Relaxed structures: RbKCu2C4

Hydrostatic pressure was applied to RbKCu2C4. The atoms and the lattice relaxed at each pressure.

RbKCu2C4 (P-4m2), relaxed in HSE06 (VASP) (doubtful: two programs disagree under PBEsol):
{"group": "P-4m2", "cell": {"a": 4.931, "c": 8.167}, "sites": [["C", "4k", 0.1259, 0.5, 0.2652], ["Cu", "2f", 0.5, 0.5, 0.2673], ["K", "1d", 0, 0, 0.5], ["Rb", "1a", 0, 0, 0]]}

RbKCu2C4 (P-4m2), relaxed in PBEsol (GPAW) (doubtful: two programs disagree under PBEsol):
{"group": "P-4m2", "cell": {"a": 4.899, "c": 7.715}, "sites": [["C", "4k", 0.1279, 0.5, 0.2728], ["Cu", "2f", 0.5, 0.5, 0.2791], ["K", "1d", 0, 0, 0.5], ["Rb", "1a", 0, 0, 0]]}

RbKCu2C4 (P-4m2), relaxed in r2SCAN (VASP) (doubtful: two programs disagree under PBEsol):
{"group": "P-4m2", "cell": {"a": 4.896, "c": 7.887}, "sites": [["C", "4k", 0.1274, 0.5, 0.27], ["Cu", "2f", 0.5, 0.5, 0.2741], ["K", "1d", 0, 0, 0.5], ["Rb", "1a", 0, 0, 0]]}

RbKCu2C4 (P-4m2), relaxed in rSCAN (GPAW):
{"group": "P-4m2", "cell": {"a": 4.898, "c": 7.848}, "sites": [["C", "4k", 0.127, 0.5, 0.2706], ["Cu", "2f", 0.5, 0.5, 0.275], ["K", "1d", 0, 0, 0.5], ["Rb", "1a", 0, 0, 0]]}

RbKCu2C4 (P-4m2), at 2 GPa, relaxed in HSE06 (VASP):
{"group": "P-4m2", "cell": {"a": 4.902, "c": 7.393}, "sites": [["C", "4k", 0.1263, 0.5, 0.2683], ["Cu", "2f", 0.5, 0.5, 0.2724], ["K", "1d", 0, 0, 0.5], ["Rb", "1a", 0, 0, 0]]}

RbKCu2C4 (P-4m2), at 2 GPa, relaxed in PBEsol (GPAW):
{"group": "P-4m2", "cell": {"a": 4.881, "c": 6.934}, "sites": [["C", "4k", 0.1281, 0.5, 0.282], ["Cu", "2f", 0.5, 0.5, 0.2975], ["K", "1d", 0, 0, 0.5], ["Rb", "1a", 0, 0, 0]]}

RbKCu2C4 (P-4m2), at 2 GPa, relaxed in r2SCAN (VASP):
{"group": "P-4m2", "cell": {"a": 4.879, "c": 7.111}, "sites": [["C", "4k", 0.1276, 0.5, 0.2769], ["Cu", "2f", 0.5, 0.5, 0.2874], ["K", "1d", 0, 0, 0.5], ["Rb", "1a", 0, 0, 0]]}

RbKCu2C4 (P-4m2), at 2 GPa, relaxed in rSCAN (GPAW):
{"group": "P-4m2", "cell": {"a": 4.88, "c": 7.079}, "sites": [["C", "4k", 0.1272, 0.5, 0.2786], ["Cu", "2f", 0.5, 0.5, 0.2901], ["K", "1d", 0, 0, 0.5], ["Rb", "1a", 0, 0, 0]]}

RbKCu2C4 (P-4m2), at 4 GPa, relaxed in HSE06 (VASP):
{"group": "P-4m2", "cell": {"a": 4.885, "c": 6.837}, "sites": [["C", "4k", 0.1265, 0.5, 0.2708], ["Cu", "2f", 0.5, 0.5, 0.2773], ["K", "1d", 0, 0, 0.5], ["Rb", "1a", 0, 0, 0]]}

RbKCu2C4 (P-4m2), at 4 GPa, relaxed in PBEsol (GPAW):
{"group": "P-4m2", "cell": {"a": 4.863, "c": 6.504}, "sites": [["C", "4k", 0.1283, 0.5, 0.2786], ["Cu", "2f", 0.5, 0.5, 0.2932], ["K", "1d", 0, 0, 0.5], ["Rb", "1a", 0, 0, 0]]}

RbKCu2C4 (P-4m2), at 4 GPa, relaxed in r2SCAN (VASP):
{"group": "P-4m2", "cell": {"a": 4.864, "c": 6.645}, "sites": [["C", "4k", 0.1278, 0.5, 0.2772], ["Cu", "2f", 0.5, 0.5, 0.2898], ["K", "1d", 0, 0, 0.5], ["Rb", "1a", 0, 0, 0]]}

RbKCu2C4 (P-4m2), at 4 GPa, relaxed in rSCAN (GPAW):
{"group": "P-4m2", "cell": {"a": 4.865, "c": 6.62}, "sites": [["C", "4k", 0.1274, 0.5, 0.2775], ["Cu", "2f", 0.5, 0.5, 0.2901], ["K", "1d", 0, 0, 0.5], ["Rb", "1a", 0, 0, 0]]}

RbKCu2C4 (P-4m2), at 6 GPa, relaxed in HSE06 (VASP):
{"group": "P-4m2", "cell": {"a": 4.872, "c": 6.461}, "sites": [["C", "4k", 0.1266, 0.5, 0.2707], ["Cu", "2f", 0.5, 0.5, 0.2776], ["K", "1d", 0, 0, 0.5], ["Rb", "1a", 0, 0, 0]]}

RbKCu2C4 (P-4m2), at 6 GPa, relaxed in PBEsol (GPAW):
{"group": "P-4m2", "cell": {"a": 4.849, "c": 6.183}, "sites": [["C", "4k", 0.1285, 0.5, 0.2747], ["Cu", "2f", 0.5, 0.5, 0.2863], ["K", "1d", 0, 0, 0.5], ["Rb", "1a", 0, 0, 0]]}

RbKCu2C4 (P-4m2), at 6 GPa, relaxed in r2SCAN (VASP):
{"group": "P-4m2", "cell": {"a": 4.85, "c": 6.327}, "sites": [["C", "4k", 0.1279, 0.5, 0.2748], ["Cu", "2f", 0.5, 0.5, 0.2861], ["K", "1d", 0, 0, 0.5], ["Rb", "1a", 0, 0, 0]]}

RbKCu2C4 (P-4m2), at 6 GPa, relaxed in rSCAN (GPAW):
{"group": "P-4m2", "cell": {"a": 4.852, "c": 6.299}, "sites": [["C", "4k", 0.1275, 0.5, 0.2747], ["Cu", "2f", 0.5, 0.5, 0.2857], ["K", "1d", 0, 0, 0.5], ["Rb", "1a", 0, 0, 0]]}
